Relaxed structures: TaNb2C3

Films of TaNb2C3 with (10-10) faces were cut to different thicknesses. Each has the bulk's composition, and bare surfaces. Indices refer to the conventional cell of the ordered crystal (P-3m1). On the cubic axes of the simpler crystal in which Nb and Ta aren't told apart, (10-10) is of the type {211}. The in-plane lattice was held at the bulk's, and all atoms relaxed.

The (10-10) surface of TaNb2C3 (P-3m1), 5.4 Å film, relaxed in PBEsol (VASP):
12
Lattice="3.1434 0 0 0 7.7068 0 0 0 17.5403" pbc="T T F"
C 0 1.204 6.632
Nb 0 5.187 6.758
Ta 1.572 0.147 7.423
C 1.572 3.97 7.352
Nb 0 2.601 8.135
C 0 6.426 8.356
C 1.572 1.281 9.184
Nb 1.572 5.105 9.405
Ta 0 7.56 10.118
C 0 3.737 10.189
Nb 1.572 2.52 10.782
C 1.572 6.503 10.908

The (10-10) surface of TaNb2C3 (P-3m1), 8.2 Å film, relaxed in PBEsol (VASP):
18
Lattice="3.1434 0 0 0 7.7068 0 0 0 20.2645" pbc="T T F"
C 0 1.195 6.652
Nb 0 5.154 6.751
Ta 1.572 0.124 7.431
C 1.572 3.946 7.35
Nb 0 2.576 8.204
C 0 6.402 8.328
C 1.572 1.261 9.18
Nb 1.572 5.145 9.346
Ta 0 0 10.132
C 0 3.853 10.132
Nb 1.572 2.562 10.918
C 1.572 6.446 11.084
C 0 1.305 11.937
Nb 0 5.13 12.06
Ta 1.572 7.583 12.834
C 1.572 3.76 12.914
Nb 0 2.553 13.514
C 0 6.512 13.612

The (10-10) surface of TaNb2C3 (P-3m1), 10.9 Å film, relaxed in PBEsol (VASP):
24
Lattice="3.1434 0 0 0 7.7068 0 0 0 22.9887" pbc="T T F"
C 0 1.206 6.656
Nb 0 5.149 6.732
C 1.572 3.933 7.331
Ta 1.572 0.131 7.425
Nb 0 2.583 8.219
C 0 6.415 8.318
C 1.572 1.263 9.197
Nb 1.572 5.129 9.3
C 0 3.84 10.135
Ta 0 7.668 10.116
Nb 1.572 2.586 10.997
C 1.572 6.444 11.06
C 0 1.263 11.929
Nb 0 5.121 11.992
Ta 1.572 0.039 12.872
C 1.572 3.867 12.853
Nb 0 2.578 13.689
C 0 6.444 13.792
C 1.572 1.292 14.671
Nb 1.572 5.124 14.769
Ta 0 7.576 15.564
C 0 3.774 15.657
Nb 1.572 2.558 16.256
C 1.572 6.501 16.333
